Relaxed structures: AuAgS4

One point defect at a time was put into AuAgS4: Ag vacancy; Ag-on-Au antisite. The perfect cell has 24 atoms. Its lattice was held, and the atoms relaxed.

AuAgS4 (P2/c), relaxed in r2SCAN+D3(BJ)-ATM (our DFT code):
{"group": "P2/c", "cell": {"a": 8.032, "b": 4.164, "c": 8.646, "beta": 122.05}, "sites": [["Ag", "2e", 0, 0.0158, 0.75], ["Au", "2b", 0.5, 0.5, 0], ["S", "4g", 0.218, 0.4296, 0.7007], ["S", "4g", 0.2973, 0.1563, 0.5517]]}

AuAgS4 (P2/c), relaxed in r2SCAN-L (VASP):
{"group": "P2/c", "cell": {"a": 8.087, "b": 4.246, "c": 8.665, "beta": 121.83}, "sites": [["Ag", "2e", 0, 0.0164, 0.75], ["Au", "2b", 0.5, 0.5, 0], ["S", "4g", 0.2175, 0.4271, 0.6998], ["S", "4g", 0.2974, 0.1581, 0.5521]]}

A neutral Ag vacancy in AuAgS4 (P2/c), 24-atom cell, relaxed in r2SCAN (our DFT code):
23
Lattice="0 8.4856 0 -4.5804 0 7.3422 8.0486 4.2428 0.0047" pbc="T T T"
S 2.061 7.735 0.275
S 2.159 3.563 0.385
S 0.842 2.454 1.508
S 0.822 6.702 1.5
Ag -1.145 0.063 1.836
Ag -1.145 4.266 1.836
S 4.916 6.697 2.168
S 4.936 10.945 2.176
S 3.599 7.806 3.291
S 3.698 3.492 3.401
Au 1.745 6.353 3.68
Au 1.765 10.599 3.683
S -0.116 4.899 4.067
S -0.142 9.188 4.067
S -1.462 6.025 5.135
S -1.472 1.792 5.155
Ag -3.435 4.256 5.507
S 2.65 6.034 5.863
S 2.64 10.267 5.883
S 1.32 4.945 6.951
S 1.294 9.142 6.951
Au -0.587 6.356 7.335
Au -0.567 10.596 7.338

A neutral Ag vacancy in AuAgS4 (P2/c), 24-atom cell, relaxed in PBEsol (our DFT code):
23
Lattice="0 8.1702 0 -4.5778 0 7.2705 7.9681 4.0851 -0.0427" pbc="T T T"
S 2.044 7.516 0.245
S 2.137 3.495 0.369
S 0.793 6.447 1.445
S 0.807 2.339 1.461
Ag -1.144 0.035 1.818
Ag -1.144 4.063 1.818
S 4.873 6.424 2.132
S 4.887 10.533 2.147
S 3.542 7.58 3.224
S 3.635 3.431 3.348
Au 1.703 6.124 3.616
Au 1.724 10.209 3.627
S -0.139 4.663 4.01
S -0.161 8.79 4.016
S -1.509 1.736 5.082
S -1.498 5.82 5.055
Ag -3.433 4.101 5.453
S 2.61 5.821 5.781
S 2.6 9.905 5.808
S 1.263 4.705 6.847
S 1.241 8.749 6.853
Au -0.602 2.039 7.248
Au -0.622 6.124 7.236

A neutral Ag vacancy in AuAgS4 (P2/c), 24-atom cell, relaxed in r2SCAN+D3(BJ)-ATM (our DFT code):
23
Lattice="0 8.3272 0 -4.5813 0 7.3321 8.0316 4.1636 -0.0069" pbc="T T T"
S 2.05 7.62 0.265
S 2.152 3.517 0.388
S 0.841 2.396 1.503
S 0.822 6.571 1.484
Ag -1.145 0.056 1.833
Ag -1.145 4.175 1.833
S 4.9 6.559 2.156
S 4.919 10.734 2.175
S 3.589 7.681 3.271
S 3.691 3.456 3.394
Au 1.739 6.232 3.664
Au 1.756 10.41 3.681
S -0.126 4.79 4.059
S -0.147 8.996 4.064
S -1.487 1.746 5.149
S -1.467 5.933 5.113
Ag -3.436 4.178 5.499
S 2.646 5.909 5.842
S 2.626 10.097 5.878
S 1.307 4.832 6.927
S 1.286 8.954 6.932
Au -0.596 6.246 7.31
Au -0.579 10.396 7.327

A neutral Ag vacancy in AuAgS4 (P2/c), 24-atom cell, relaxed in r2SCAN-L (VASP):
23
Lattice="0 8.4929 0 -4.5884 0 7.3505 8.0865 4.2465 0.0196" pbc="T T T"
S 2.062 7.757 0.28
S 2.167 3.58 0.398
S 0.852 2.454 1.504
S 0.83 6.71 1.492
Ag -1.147 0.061 1.838
Ag -1.147 4.255 1.838
S 4.94 6.701 2.191
S 4.962 10.956 2.203
S 3.625 7.826 3.297
S 3.73 3.51 3.415
Au 1.762 6.357 3.691
Au 1.781 10.614 3.699
S -0.115 4.893 4.081
S -0.138 9.184 4.083
S -1.459 6.039 5.128
S -1.476 1.778 5.157
Ag -3.441 4.266 5.513
S 2.68 6.024 5.888
S 2.663 10.286 5.918
S 1.342 4.938 6.962
S 1.319 9.14 6.964
Au -0.577 6.367 7.346
Au -0.558 10.603 7.355

A neutral Ag-on-Au antisite in AuAgS4 (P2/c), 24-atom cell, relaxed in r2SCAN (our DFT code):
24
Lattice="0 8.4856 0 -4.5804 0 7.3422 8.0486 4.2428 0.0047" pbc="T T T"
Au 4.024 2.121 0.002
Au 4.024 6.364 0.002
S 2.152 3.56 0.358
S 2.155 7.8 0.374
S 0.821 2.435 1.439
S 0.831 6.676 1.482
Ag -1.131 4.153 1.835
Ag -1.141 8.441 1.832
S 4.912 6.702 2.199
S 4.935 10.942 2.194
S 3.631 3.583 3.299
S 3.583 7.824 3.302
Ag 1.734 2.121 3.673
Au 1.734 6.364 3.673
S -0.115 4.904 4.045
S -0.162 9.145 4.048
S -1.444 6.026 5.148
S -1.466 1.787 5.153
Ag 4.61 4.287 5.515
Ag 4.599 8.576 5.512
S 2.637 6.052 5.865
S 2.647 10.294 5.908
S 1.313 4.929 6.972
S 1.316 9.169 6.989

A neutral Ag-on-Au antisite in AuAgS4 (P2/c), 24-atom cell, relaxed in PBEsol (our DFT code):
24
Lattice="0 8.1702 0 -4.5778 0 7.2705 7.9681 4.0851 -0.0427" pbc="T T T"
Au 3.984 2.043 -0.021
Au 3.984 6.128 -0.021
S 2.126 3.479 0.346
S 2.135 7.57 0.36
S 0.784 2.315 1.405
S 0.794 6.404 1.436
Ag -1.134 3.99 1.818
Ag -1.14 8.113 1.811
S 4.874 6.424 2.16
S 4.89 10.509 2.157
S 3.568 3.502 3.235
S 3.532 7.585 3.237
Ag 1.695 2.043 3.614
Au 1.695 6.128 3.614
S -0.141 4.67 3.991
S -0.178 8.754 3.993
S -1.499 1.746 5.071
S -1.483 5.831 5.068
Ag 4.524 8.265 5.41
Ag -3.438 0.057 5.459
S 2.597 5.851 5.792
S 2.607 9.94 5.823
S 1.256 4.686 6.868
S 1.264 8.776 6.882

A neutral Ag-on-Au antisite in AuAgS4 (P2/c), 24-atom cell, relaxed in r2SCAN+D3(BJ)-ATM (our DFT code):
24
Lattice="0 8.3272 0 -4.5813 0 7.3321 8.0316 4.1636 -0.0069" pbc="T T T"
Au 4.016 2.082 -0.003
Au 4.016 6.245 -0.003
S 2.144 3.511 0.36
S 2.147 7.672 0.375
S 0.818 2.374 1.431
S 0.828 6.536 1.472
Ag -1.132 4.077 1.833
Ag -1.141 8.281 1.828
S 4.896 6.566 2.192
S 4.92 10.721 2.188
S 3.621 3.533 3.283
S 3.572 7.699 3.285
Ag 1.725 2.082 3.663
Au 1.725 6.245 3.663
S -0.122 4.792 4.041
S -0.171 8.958 4.042
S -1.47 1.769 5.137
S -1.446 5.925 5.134
Ag -3.44 0.047 5.504
Ag 4.582 8.414 5.492
S 2.622 5.955 5.853
S 2.632 10.117 5.894
S 1.303 4.819 6.951
S 1.306 8.98 6.965

A neutral Ag-on-Au antisite in AuAgS4 (P2/c), 24-atom cell, relaxed in r2SCAN-L (VASP):
24
Lattice="0 8.4929 0 -4.5884 0 7.3505 8.0865 4.2465 0.0196" pbc="T T T"
Au 4.043 2.123 0.01
Au 4.043 6.37 0.01
S 2.16 3.575 0.372
S 2.162 7.817 0.387
S 0.83 2.435 1.435
S 0.838 6.679 1.476
Ag -1.134 4.158 1.837
Ag -1.144 8.453 1.834
S 4.937 6.706 2.224
S 4.962 10.947 2.219
S 3.657 3.594 3.307
S 3.608 7.843 3.309
Ag 1.749 2.123 3.685
Au 1.749 6.37 3.685
S -0.11 4.896 4.061
S -0.159 9.145 4.063
S -1.439 6.033 5.146
S -1.464 1.793 5.151
Ag 4.642 4.286 5.536
Ag 4.632 8.582 5.533
S 2.66 6.06 5.894
S 2.668 10.305 5.935
S 1.336 4.922 6.983
S 1.338 9.165 6.998
